Relaxed structures: ZrN

In ZrN, every Zr atom was replaced by Ti, Nb or Hf. Each began in the structure of ZrN, and the atoms and the lattice relaxed within its symmetry.

NbN (Fm-3m), held on the lattice of ZrN, relaxed in PBEsol (GPAW):
{"group": "Fm-3m", "cell": {"a": 4.544}, "sites": [["N", "4a", 0, 0, 0], ["Nb", "4b", 0, 0, 0.5]]}
